Cs4CrPtF12 (R-3m)

Cs4CrPtF12 was modelled from K4MnPtF12 (R-3m; itself made from Cs2MnF6 by substitution) by replacing Mn by Cr, then replacing K by Cs.

Structure relaxed by PBE in a DFT program. Relaxed separately: the machine-learned potential PET-OMat-S.

Computing times, on virtual CPUs of a shared Intel Xeon (Granite Rapids) server
Method | k-points | One run
PBE | 6×6×6 | 2.1 min on 6 CPUs
r2SCAN | 6×6×6 | 2.8 min on 4 CPUs
HSE06 | 3×3×3 | 4.8 min on 6 CPUs
PET-OMat-S | n/a | under 1 s on 1 CPU
One run is the wall time to compute the 18-atom cell from scratch, at fixed geometry with those k-points, plus any analysis of its bands, orbitals and charges, which differs between methods.

The spins were started parallel, and another order may lie lower.

{"space_group": "R-3m (No. 166, hexagonal axes)", "abc_angstrom": [6.526, 6.526, 31.98], "angles": [90, 90, 120], "sites": [["F", "18h", 0.0494, 0.5247, 0.131], ["F", "18h", 0.2672, 0.1336, 0.0333], ["Cs", "6c", 0, 0, 0.3742], ["Cs", "6c", 0, 0, 0.1242], ["Cr", "3a", 0, 0, 0], ["Pt", "3b", 0, 0, 0.5]]}

Cr has 6 F at 1.85 Å; Pt has 6 F at 1.97 Å.

Property | PBE | PET-OMat-S
Formation energy (eV/atom) | −2.481 | n/a
Spin moment per atom (μB) | 0.11 | n/a
Volume per atom (Å³) | 21.84 | 21.67
Bulk modulus (GPa) | n/a | 14

It has no band gap in PBE.

At 0 K, PET-OMat-S finds no imaginary vibration in a supercell of 72 atoms.